Relaxed structures: Ti5Ga

A uniaxial stress strained Ti5Ga along [001]. Positive strain is tensile. The atoms and the rest of the lattice relaxed, so that the only stress is the imposed one.

Ti5Ga (Cmmm), relaxed in mBEEF (VASP):
{"group": "Cmmm", "cell": {"a": 4.046, "b": 12.157, "c": 4.002}, "sites": [["Ga", "2c", 0, 0.5, 0.5], ["Ti", "2a", 0, 0, 0], ["Ti", "4i", 0, 0.3343, 0], ["Ti", "4j", 0, 0.1643, 0.5]]}

Ti5Ga (Cmmm), relaxed in AM05 (SIESTA):
{"group": "Cmmm", "cell": {"a": 3.983, "b": 12.229, "c": 3.982}, "sites": [["Ga", "2c", 0, 0.5, 0.5], ["Ti", "2a", 0, 0, 0], ["Ti", "4i", 0, 0.3343, 0], ["Ti", "4j", 0, 0.1647, 0.5]]}

Ti5Ga (Cmmm), +1% uniaxial strain along [001], relaxed in r2SCAN (our DFT code):
{"group": "Cmmm", "cell": {"a": 4.019, "b": 12.244, "c": 4.046}, "sites": [["Ga", "2c", 0, 0.5, 0.5], ["Ti", "2a", 0, 0, 0], ["Ti", "4i", 0, 0.334, 0], ["Ti", "4j", 0, 0.1645, 0.5]]}

Ti5Ga (Cmmm), +1% uniaxial strain along [001], relaxed in PBEsol (our DFT code):
{"group": "Cmmm", "cell": {"a": 3.969, "b": 12.135, "c": 4.004}, "sites": [["Ga", "2c", 0, 0.5, 0.5], ["Ti", "2a", 0, 0, 0], ["Ti", "4i", 0, 0.3346, 0], ["Ti", "4j", 0, 0.1644, 0.5]]}

Ti5Ga (Cmmm), +1% uniaxial strain along [001], relaxed in HSE06 (our DFT code):
{"group": "Cmmm", "cell": {"a": 4.039, "b": 12.173, "c": 4.052}, "sites": [["Ga", "2c", 0, 0.5, 0.5], ["Ti", "2a", 0, 0, 0], ["Ti", "4i", 0, 0.3328, 0], ["Ti", "4j", 0, 0.1659, 0.5]]}

Ti5Ga (Cmmm), +1% uniaxial strain along [001], relaxed in HISS (our DFT code):
{"group": "Cmmm", "cell": {"a": 4.029, "b": 12.135, "c": 4.056}, "sites": [["Ga", "2c", 0, 0.5, 0.5], ["Ti", "2a", 0, 0, 0], ["Ti", "4i", 0, 0.3321, 0], ["Ti", "4j", 0, 0.1654, 0.5]]}

Ti5Ga (Cmmm), +2% uniaxial strain along [001], relaxed in r2SCAN (our DFT code):
{"group": "Cmmm", "cell": {"a": 4.007, "b": 12.193, "c": 4.086}, "sites": [["Ga", "2c", 0, 0.5, 0.5], ["Ti", "2a", 0, 0, 0], ["Ti", "4i", 0, 0.3337, 0], ["Ti", "4j", 0, 0.1642, 0.5]]}

Ti5Ga (Cmmm), +2% uniaxial strain along [001], relaxed in PBEsol (our DFT code):
{"group": "Cmmm", "cell": {"a": 3.954, "b": 12.089, "c": 4.044}, "sites": [["Ga", "2c", 0, 0.5, 0.5], ["Ti", "2a", 0, 0, 0], ["Ti", "4i", 0, 0.3343, 0], ["Ti", "4j", 0, 0.1641, 0.5]]}

Ti5Ga (Cmmm), +2% uniaxial strain along [001], relaxed in HSE06 (our DFT code):
{"group": "Cmmm", "cell": {"a": 4.029, "b": 12.114, "c": 4.092}, "sites": [["Ga", "2c", 0, 0.5, 0.5], ["Ti", "2a", 0, 0, 0], ["Ti", "4i", 0, 0.3323, 0], ["Ti", "4j", 0, 0.1656, 0.5]]}

Ti5Ga (Cmmm), +2% uniaxial strain along [001], relaxed in HISS (our DFT code):
{"group": "Cmmm", "cell": {"a": 4.021, "b": 12.072, "c": 4.096}, "sites": [["Ga", "2c", 0, 0.5, 0.5], ["Ti", "2a", 0, 0, 0], ["Ti", "4i", 0, 0.3315, 0], ["Ti", "4j", 0, 0.1651, 0.5]]}

Ti5Ga (Cmmm), +3% uniaxial strain along [001], relaxed in r2SCAN (our DFT code):
{"group": "Cmmm", "cell": {"a": 3.994, "b": 12.145, "c": 4.126}, "sites": [["Ga", "2c", 0, 0.5, 0.5], ["Ti", "2a", 0, 0, 0], ["Ti", "4i", 0, 0.3333, 0], ["Ti", "4j", 0, 0.1641, 0.5]]}

Ti5Ga (Cmmm), +3% uniaxial strain along [001], relaxed in PBEsol (our DFT code):
{"group": "Cmmm", "cell": {"a": 3.939, "b": 12.048, "c": 4.084}, "sites": [["Ga", "2c", 0, 0.5, 0.5], ["Ti", "2a", 0, 0, 0], ["Ti", "4i", 0, 0.334, 0], ["Ti", "4j", 0, 0.164, 0.5]]}

Ti5Ga (Cmmm), +3% uniaxial strain along [001], relaxed in r2SCAN+SOC (our DFT code):
{"group": "Cmmm", "cell": {"a": 3.993, "b": 12.146, "c": 4.127}, "sites": [["Ga", "2c", 0, 0.5, 0.5], ["Ti", "2a", 0, 0, 0], ["Ti", "4i", 0, 0.3333, 0], ["Ti", "4j", 0, 0.1641, 0.5]]}

Ti5Ga (Cmmm), +3% uniaxial strain along [001], relaxed in mBEEF (VASP):
{"group": "Cmmm", "cell": {"a": 4.019, "b": 12.004, "c": 4.119}, "sites": [["Ga", "2c", 0, 0.5, 0.5], ["Ti", "2a", 0, 0, 0], ["Ti", "4i", 0, 0.3328, 0], ["Ti", "4j", 0, 0.164, 0.5]]}

Ti5Ga (Cmmm), +3% uniaxial strain along [001], relaxed in HSE06 (our DFT code):
{"group": "Cmmm", "cell": {"a": 4.02, "b": 12.059, "c": 4.132}, "sites": [["Ga", "2c", 0, 0.5, 0.5], ["Ti", "2a", 0, 0, 0], ["Ti", "4i", 0, 0.3319, 0], ["Ti", "4j", 0, 0.1654, 0.5]]}

Ti5Ga (Cmmm), +3% uniaxial strain along [001], relaxed in HISS (our DFT code):
{"group": "Cmmm", "cell": {"a": 4.018, "b": 11.983, "c": 4.136}, "sites": [["Ga", "2c", 0, 0.5, 0.5], ["Ti", "2a", 0, 0, 0], ["Ti", "4i", 0, 0.3305, 0], ["Ti", "4j", 0, 0.1648, 0.5]]}

Ti5Ga (Cmmm), +3% uniaxial strain along [001], relaxed in AM05 (SIESTA):
{"group": "Cmmm", "cell": {"a": 3.933, "b": 12.116, "c": 4.097}, "sites": [["Ga", "2c", 0, 0.5, 0.5], ["Ti", "2a", 0, 0, 0], ["Ti", "4i", 0, 0.3335, 0], ["Ti", "4j", 0, 0.1642, 0.5]]}

Ti5Ga (Cmmm), +3% uniaxial strain along [001], other dimensions held, relaxed in r2SCAN (our DFT code):
{"group": "Cmmm", "cell": {"a": 4.029, "b": 12.308, "c": 4.126}, "sites": [["Ga", "2c", 0, 0.5, 0.5], ["Ti", "2a", 0, 0, 0], ["Ti", "4i", 0, 0.3334, 0], ["Ti", "4j", 0, 0.1645, 0.5]]}

Ti5Ga (Cmmm), +3% uniaxial strain along [001], other dimensions held, relaxed in PBEsol (our DFT code):
{"group": "Cmmm", "cell": {"a": 3.984, "b": 12.184, "c": 4.084}, "sites": [["Ga", "2c", 0, 0.5, 0.5], ["Ti", "2a", 0, 0, 0], ["Ti", "4i", 0, 0.334, 0], ["Ti", "4j", 0, 0.1643, 0.5]]}

Ti5Ga (Cmmm), +3% uniaxial strain along [001], other dimensions held, relaxed in HSE06 (our DFT code):
{"group": "Cmmm", "cell": {"a": 4.046, "b": 12.243, "c": 4.132}, "sites": [["Ga", "2c", 0, 0.5, 0.5], ["Ti", "2a", 0, 0, 0], ["Ti", "4i", 0, 0.3321, 0], ["Ti", "4j", 0, 0.1658, 0.5]]}

Ti5Ga (Cmmm), +3% uniaxial strain along [001], other dimensions held, relaxed in HISS (our DFT code):
{"group": "Cmmm", "cell": {"a": 4.039, "b": 12.195, "c": 4.136}, "sites": [["Ga", "2c", 0, 0.5, 0.5], ["Ti", "2a", 0, 0, 0], ["Ti", "4i", 0, 0.3311, 0], ["Ti", "4j", 0, 0.1652, 0.5]]}
